Computed properties of Mn4PdNi5 (Pmmm)

Mn4PdNi5 was derived from Fe4PdNi5 (Pmmm) by replacing Fe by Mn.

How was it computed?
Structure relaxed by PBEsol in our DFT code. Also run on that structure: LDA (VASP). Relaxed separately: BEEF-vdW (VASP).

Computing times, on virtual CPUs of a shared AMD EPYC server
Method | k-points | One run
PBEsol (our DFT code) | 12×9×2 | 1.7 min on 1 CPU
BEEF-vdW (VASP) | 12×9×2 | not given
LDA (VASP) | 12×9×2 | not given
r2SCAN (our DFT code) | 12×9×2 | 55 s on 2 CPUs
HSE06 (our DFT code) | 11×9×2 | 62 s on 12 CPUs
HSE12 (our DFT code) | 11×9×2 | 66 s on 12 CPUs
PBEsol+DMFT (w2dynamics) | 12×12×2 | not given
One run is the wall time to compute the 10-atom cell from scratch, at fixed geometry with those k-points, plus any analysis of its bands, orbitals and charges, which differs between methods. DMFT's k-points and times are for primitive cells, which can have fewer atoms, and one run covers its bands and all the iterations of its loop.

The cell's proportions changed by 27% as it relaxed. PBEsol: This metal's shear constants change too much with the k-mesh or smearing to give. The formation energy's elemental references include antiferromagnetic fcc Mn. BEEF-vdW is a GGA with nonlocal correlation for dispersion forces, fitted with surface chemistry in mind. The density of states is a broadened average over interpolated bands, and can be 20% or more from the value at the Fermi level itself. Bulk Mn4PdNi5 was computed with parallel spins. At its relaxed geometry under PBEsol, the lower of two antiparallel starts ends within 15 meV per magnetic atom, so the true order is left open.

Where are the atoms?
The crystal is orthorhombic (Pmmm). Its primitive cell in extended XYZ format, in Å:
10
Lattice="2.805 0 0 0 3.0553 0 0 0 13.8571" pbc="T T T"
Mn 0 0 1.392
Mn 0 0 12.465
Mn 0 0 4.178
Mn 0 0 9.679
Ni 1.403 1.528 0
Ni 1.403 1.528 2.761
Ni 1.403 1.528 11.096
Ni 1.403 1.528 5.378
Ni 1.403 1.528 8.479
Pd 0 0 6.929

What does the calculation predict?
Formation energy (eV/atom): PBEsol gives 0.032, BEEF-vdW gives −0.082
Spin moment per atom (μB): PBEsol gives 1.68, BEEF-vdW gives 1.81, LDA gives 1.63
Volume per atom (Å³): PBEsol gives 11.88, BEEF-vdW gives 12.78
Bulk modulus (GPa): PBEsol gives 179
Density of states within 0.4 eV of E_F (states/eV per atom): PBEsol gives 0.97, BEEF-vdW gives 0.84, LDA gives 1.13

It has no band gap in PBEsol, and the states at the Fermi level are mainly Ni d and Mn d. Dynamical mean-field theory (PBEsol+DMFT in w2dynamics; U = 6 eV and J = 0.76 eV on Mn d; U = 8.5 eV and J = 0.93 eV on Ni d; U = 5.1 eV and J = 0.7 eV on Pd d) describes the paramagnet at 600 K. Such results depend on U and J. The paramagnet is a bad metal, in which d electrons of Mn scatter too strongly to form quasiparticles, so it has no mass enhancement. It has unscreened d moments of up to 3.6 μB.

What is known of its stability?
r2SCAN in our DFT code and the hybrid HSE06 in our DFT code relax the crystal into a higher symmetry, or very nearly so. In PBEsol it is unstable against its elements.